Relaxed structures: Ni2SiGe

In Ni2SiGe, every Ni atom was replaced by Pd or Pt. Each began in the structure of Ni2SiGe, and the atoms and the lattice relaxed within its symmetry.

Pt2SiGe (Pmc21), held on the lattice of Ni2SiGe, relaxed in PBEsol:
{"group": "Pmc2_1", "cell": {"a": 3.39, "b": 5.636, "c": 5.218}, "sites": [["Ge", "2b", 0.5, 0.1652, 0.8354], ["Pt", "2a", 0, 0.071, 0.5129], ["Pt", "2b", 0.5, 0.4357, 0.483], ["Si", "2a", 0, 0.3341, 0.1687]]}
